SrV2O6 (C2/c)

The starting structure is a calculated one from the Alexandria database (agm005678195).

Method
Structure relaxed by r2SCAN in the program VASP. Also run on that structure: the hybrid HSE06 (VASP). Relaxed separately: PBEsol (VASP).

Computing times, on virtual CPUs of a shared Intel Xeon server
Method | k-points | One run
r2SCAN (VASP) | 3×3×4 | not given
r2SCAN (GPAW) | 3×3×4 | 14 min on 8 CPUs
PBEsol (VASP) | 3×3×4 | not given
r2SCAN-L (VASP) | 3×3×4 | not given
HSE06 (VASP) | 2×2×3 | not given
One run is the wall time to compute the 18-atom cell from scratch, at fixed geometry with those k-points, plus any analysis of its bands, orbitals and charges, which differs between methods. Semilocal runs correct the energies, forces and stresses of HSE06 (VASP) for a coarse k-mesh, and a single run's time leaves them out.

The HSE06 k-mesh is coarse, which can put its gap about 0.05 eV off.

Structure
The crystal is monoclinic (C2/c). Its primitive cell in POSCAR format:
SrV2O6
1.0
5.4239 -5.2647 0.0113
5.4239 5.2647 0.0113
-1.9441 0 5.5924
O V Sr
12 4 2
Direct
0.0775 0.1963 0.6656
0.9225 0.8037 0.3344
0.8037 0.9225 0.8344
0.1963 0.0775 0.1656
0.646 0.6338 0.4494
0.354 0.3662 0.5506
0.3662 0.354 0.0506
0.6338 0.646 0.9494
0.8832 0.4344 0.2004
0.1168 0.5656 0.7996
0.5656 0.1168 0.2996
0.4344 0.8832 0.7004
0.774 0.6267 0.2299
0.226 0.3733 0.7701
0.3733 0.226 0.2701
0.6267 0.774 0.7299
0.8774 0.1226 0.25
0.1226 0.8774 0.75

Sr has 6 O at 2.44 to 2.57 Å; V has 4 O at 1.64 to 1.78 Å.

Properties
Property | r2SCAN | HSE06 | PBEsol
Band gap (eV) | 3.55 | 4.73 | 3.18
Formation energy (eV/atom) | −2.825 | n/a | −2.660
Volume per atom (Å³) | 17.76 | n/a | 17.70
Bulk modulus (GPa) | n/a | n/a | 30
Harmonic-mean electron mass (m_e) | 2.509 | n/a | 2.428
Shear modulus (GPa) | n/a | n/a | 12

In r2SCAN the gap is nearly direct; the valence edge is mainly O p; the conduction edge is mainly V d.

Stability
At 0 K, PBEsol finds no imaginary vibration at the zone centre.